Relaxed structures: ScGaO3

Hydrostatic pressure was applied to ScGaO3. The atoms and the lattice relaxed at each pressure.

ScGaO3 (R32), at 4 GPa, relaxed in PBE (VASP):
{"group": "R32", "cell": {"a": 5.179, "c": 13.987}, "sites": [["Ga", "6c", 0, 0, 0.3949], ["O", "9d", 0, 0.685, 0], ["O", "9e", 0, 0.2904, 0.5], ["Sc", "6c", 0, 0, 0.1065]]}

ScGaO3 (R32), at 8 GPa, relaxed in PBE (VASP):
{"group": "R32", "cell": {"a": 5.151, "c": 13.869}, "sites": [["Ga", "6c", 0, 0, 0.3947], ["O", "9d", 0, 0.6849, 0], ["O", "9e", 0, 0.29, 0.5], ["Sc", "6c", 0, 0, 0.1067]]}

ScGaO3 (R32), at 16 GPa, relaxed in PBE (VASP):
{"group": "R32", "cell": {"a": 5.102, "c": 13.654}, "sites": [["Ga", "6c", 0, 0, 0.3943], ["O", "9d", 0, 0.6848, 0], ["O", "9e", 0, 0.2894, 0.5], ["Sc", "6c", 0, 0, 0.1071]]}
